Relaxed structures: RuCo4Ga3

In RuCo4Ga3, a fraction x of the Ga atoms was replaced by In. Every composition used one cell of 16 atoms with 6 of these sites, and the atoms and the lattice relaxed.

RuCo4In3 (P4/mmm), spin-polarized, relaxed in PBEsol (VASP):
{"group": "P4/mmm", "cell": {"a": 3.016, "c": 12.323}, "sites": [["Co", "2h", 0.5, 0.5, 0.1095], ["Co", "2h", 0.5, 0.5, 0.3724], ["In", "1b", 0, 0, 0.5], ["In", "2g", 0, 0, 0.2429], ["Ru", "1a", 0, 0, 0]]}
